Crystal record: MnFe8Ni (Cmmm)

MnFe8Ni was derived from MnFe8Co (Cmmm; itself made from MnFe4 by substitution) by replacing Co by Ni.

The geometry is from PBEsol (VASP, 500 eV cutoff) under symmetry constraints. Single-point runs followed with r2SCAN (VASP). Values from the machine-learned potential MACE-MPA-0 follow a separate relaxation.

Computing times, on virtual CPUs of a shared Intel Xeon server
Method | k-points | One run
PBEsol (VASP) | 11×8×8 | 3.1 min on 16 CPUs
r2SCAN (VASP) | 11×8×8 | 9.2 min on 16 CPUs
MACE-MPA-0 | n/a | under 1 s on 1 CPU
One run is the wall time to compute the 10-atom cell from scratch, at fixed geometry with those k-points, plus any analysis of its bands, orbitals and charges, which differs between methods.

The formation energy's elemental references include antiferromagnetic fcc Mn. The density of states is a broadened average over interpolated bands, and can be 20% or more from the value at the Fermi level itself. Bulk MnFe8Ni was computed with parallel spins. At its relaxed geometry under PBEsol, one antiparallel start ends about 315 meV per magnetic atom higher, and no other order was tried.

The crystal is orthorhombic (Cmmm). Its primitive cell in fractional coordinates:
a, b, c = 2.814, 3.939, 10.097 Å; α, β, γ = 78.75°, 90°, 90°
Mn 0 0 0
Fe 0.5 0.8991 0.2018
Fe 0.5 0.2993 0.4013
Fe 0.5 0.7007 0.5987
Fe 0.5 0.1009 0.7982
Fe 0 0.3984 0.2031
Fe 0 0.8002 0.3997
Fe 0 0.1998 0.6003
Fe 0 0.6016 0.7969
Ni 0.5 0.5 0

Formation energy (eV/atom): PBEsol gives 0.044, MACE-MPA-0 gives 0.018
Spin moment per atom (μB): PBEsol gives 2.10, r2SCAN gives 2.48
Volume per atom (Å³): PBEsol gives 10.98, MACE-MPA-0 gives 11.82
Bulk modulus (GPa): MACE-MPA-0 gives 171
Density of states at E_F (states/eV per atom): PBEsol gives 1.08, r2SCAN gives 0.57

It has no band gap in PBEsol, and the states at the Fermi level are mainly Fe d.

At 0 K, MACE-MPA-0 finds no imaginary vibration in a supercell of 80 atoms. In PBEsol it is unstable against its elements.